Relaxed structures: Pd2AgCu3

Films of Pd2AgCu3 with (101) faces were cut to different thicknesses. Each has the bulk's composition, and bare surfaces. Indices refer to the conventional cell of the ordered crystal (P4/mmm). On the cubic axes of the simpler crystal in which Pd and Ag aren't told apart, (101) is of the type {310}. The in-plane lattice was held at the bulk's, and all atoms relaxed.

Pd2AgCu3 (P4/mmm), relaxed in r2SCAN+rVV10+SOC:
{"group": "P4/mmm", "cell": {"a": 3.005, "c": 8.88}, "sites": [["Ag", "1b", 0, 0, 0.5], ["Cu", "1c", 0.5, 0.5, 0], ["Cu", "2h", 0.5, 0.5, 0.3246], ["Pd", "2g", 0, 0, 0.1641]]}

The (101) surface of Pd2AgCu3 (P4/mmm), 5.7 Å film, relaxed in r2SCAN:
12
Lattice="9.424 0 0 0 3.0205 0 0 0 17.7558" pbc="T T F"
Pd 1.42 0 6.713
Cu 6.289 1.51 6.707
Ag 4.178 0 7.2
Cu 8.836 1.51 7.329
Pd 7.101 0 8.51
Cu 2.398 1.51 8.56
Pd 0.37 0 9.246
Cu 5.073 1.51 9.196
Cu 8.059 1.51 10.427
Ag 3.293 0 10.556
Pd 6.052 0 11.043
Cu 1.182 1.51 11.049

The (101) surface of Pd2AgCu3 (P4/mmm), 5.7 Å film, relaxed in PBEsol:
12
Lattice="9.3575 0 0 0 3.0005 0 0 0 17.7558" pbc="T T F"
Pd 1.416 0 6.729
Cu 6.242 1.5 6.72
Ag 4.146 0 7.204
Cu 8.768 1.5 7.324
Pd 7.051 0 8.526
Cu 2.395 1.5 8.569
Pd 0.367 0 9.23
Cu 5.024 1.5 9.187
Cu 8.008 1.5 10.431
Ag 3.272 0 10.551
Pd 6.002 0 11.027
Cu 1.176 1.5 11.035

The (101) surface of Pd2AgCu3 (P4/mmm), 5.7 Å film, relaxed in r2SCAN+rVV10+SOC:
12
Lattice="9.3785 0 0 0 3.0047 0 0 0 17.7558" pbc="T T F"
Pd 1.421 0 6.717
Cu 6.272 1.502 6.697
Ag 4.168 0 7.2
Cu 8.794 1.502 7.33
Pd 7.061 0 8.514
Cu 2.398 1.502 8.56
Pd 0.374 0 9.242
Cu 5.037 1.502 9.195
Cu 8.019 1.502 10.426
Ag 3.267 0 10.556
Pd 6.015 0 11.039
Cu 1.163 1.502 11.059

The (101) surface of Pd2AgCu3 (P4/mmm), 8.5 Å film, relaxed in r2SCAN:
18
Lattice="9.424 0 0 0 3.0205 0 0 0 20.6008" pbc="T T F"
Pd 1.346 0 6.639
Cu 6.296 1.51 6.634
Ag 4.21 0 7.271
Cu 8.869 1.51 7.453
Cu 2.318 1.51 8.399
Pd 7.053 0 8.459
Cu 5.156 1.51 9.288
Pd 0.44 0 9.36
Ag 3.247 0 10.3
Cu 7.959 1.51 10.3
Pd 6.055 0 11.24
Cu 1.339 1.51 11.313
Pd 8.866 0 12.142
Cu 4.177 1.51 12.202
Cu 7.05 1.51 13.147
Ag 2.285 0 13.33
Pd 5.149 0 13.962
Cu 0.199 1.51 13.966

The (101) surface of Pd2AgCu3 (P4/mmm), 8.5 Å film, relaxed in PBEsol:
18
Lattice="9.3575 0 0 0 3.0005 0 0 0 20.6008" pbc="T T F"
Cu 6.258 1.5 6.643
Pd 1.346 0 6.665
Ag 4.193 0 7.303
Cu 8.8 1.5 7.455
Cu 2.317 1.5 8.414
Pd 6.996 0 8.475
Cu 5.113 1.5 9.308
Pd 0.433 0 9.353
Ag 3.224 0 10.3
Cu 7.903 1.5 10.3
Pd 6.016 0 11.248
Cu 1.336 1.5 11.293
Pd 8.811 0 12.126
Cu 4.132 1.5 12.187
Cu 7.007 1.5 13.146
Ag 2.256 0 13.298
Pd 5.102 0 13.936
Cu 0.191 1.5 13.957

The (101) surface of Pd2AgCu3 (P4/mmm), 8.5 Å film, relaxed in r2SCAN+rVV10+SOC:
18
Lattice="9.3785 0 0 0 3.0047 0 0 0 20.6008" pbc="T T F"
Pd 1.353 0 6.646
Cu 6.279 1.502 6.63
Ag 4.2 0 7.28
Cu 8.829 1.502 7.455
Cu 2.318 1.502 8.407
Pd 7.017 0 8.465
Cu 5.125 1.502 9.293
Pd 0.439 0 9.361
Ag 3.232 0 10.3
Cu 7.921 1.502 10.3
Pd 6.024 0 11.239
Cu 1.338 1.502 11.307
Pd 8.825 0 12.136
Cu 4.146 1.502 12.194
Cu 7.012 1.502 13.146
Ag 2.264 0 13.321
Pd 5.11 0 13.955
Cu 0.184 1.502 13.971

The (101) surface of Pd2AgCu3 (P4/mmm), 11.4 Å film, relaxed in r2SCAN:
24
Lattice="9.424 0 0 0 3.0205 0 0 0 23.4457" pbc="T T F"
Pd 1.361 0 6.627
Cu 6.286 1.51 6.698
Ag 4.172 0 7.194
Cu 8.844 1.51 7.37
Cu 2.334 1.51 8.414
Pd 7.097 0 8.512
Cu 5.118 1.51 9.193
Pd 0.407 0 9.276
Ag 3.264 0 10.338
Cu 8.022 1.51 10.4
Pd 6.034 0 11.149
Cu 1.242 1.51 11.17
Pd 8.908 0 12.296
Cu 4.276 1.51 12.276
Cu 6.92 1.51 13.046
Ag 2.254 0 13.108
Pd 5.112 0 14.169
Cu 0.401 1.51 14.252
Pd 7.845 0 14.934
Cu 3.185 1.51 15.031
Cu 6.098 1.51 16.076
Ag 1.347 0 16.252
Cu 8.656 1.51 16.748
Pd 4.157 0 16.818

The (101) surface of Pd2AgCu3 (P4/mmm), 11.4 Å film, relaxed in PBEsol:
24
Lattice="9.3575 0 0 0 3.0005 0 0 0 23.4457" pbc="T T F"
Pd 1.369 0 6.665
Cu 6.245 1.5 6.717
Ag 4.149 0 7.219
Cu 8.78 1.5 7.377
Cu 2.341 1.5 8.446
Pd 7.046 0 8.534
Cu 5.071 1.5 9.205
Pd 0.405 0 9.274
Ag 3.245 0 10.361
Cu 7.973 1.5 10.406
Pd 5.995 0 11.147
Cu 1.232 1.5 11.164
Pd 8.842 0 12.298
Cu 4.247 1.5 12.281
Cu 6.864 1.5 13.04
Ag 2.235 0 13.085
Pd 5.074 0 14.171
Cu 0.409 1.5 14.24
Pd 7.791 0 14.912
Cu 3.138 1.5 15
Cu 6.057 1.5 16.068
Ag 1.33 0 16.227
Cu 8.592 1.5 16.728
Pd 4.111 0 16.781

The (101) surface of Pd2AgCu3 (P4/mmm), 11.4 Å film, relaxed in r2SCAN+rVV10+SOC:
24
Lattice="9.3785 0 0 0 3.0047 0 0 0 23.4457" pbc="T T F"
Pd 1.369 0 6.644
Cu 6.27 1.502 6.697
Ag 4.165 0 7.213
Cu 8.805 1.502 7.377
Cu 2.336 1.502 8.431
Pd 7.059 0 8.521
Cu 5.089 1.502 9.209
Pd 0.408 0 9.281
Ag 3.249 0 10.35
Cu 7.985 1.502 10.4
Pd 6.009 0 11.154
Cu 1.237 1.502 11.171
Pd 8.861 0 12.292
Cu 4.254 1.502 12.274
Cu 6.885 1.502 13.046
Ag 2.243 0 13.096
Pd 5.083 0 14.165
Cu 0.402 1.502 14.237
Pd 7.811 0 14.925
Cu 3.156 1.502 15.015
Cu 6.066 1.502 16.068
Ag 1.327 0 16.232
Cu 8.6 1.502 16.749
Pd 4.123 0 16.802
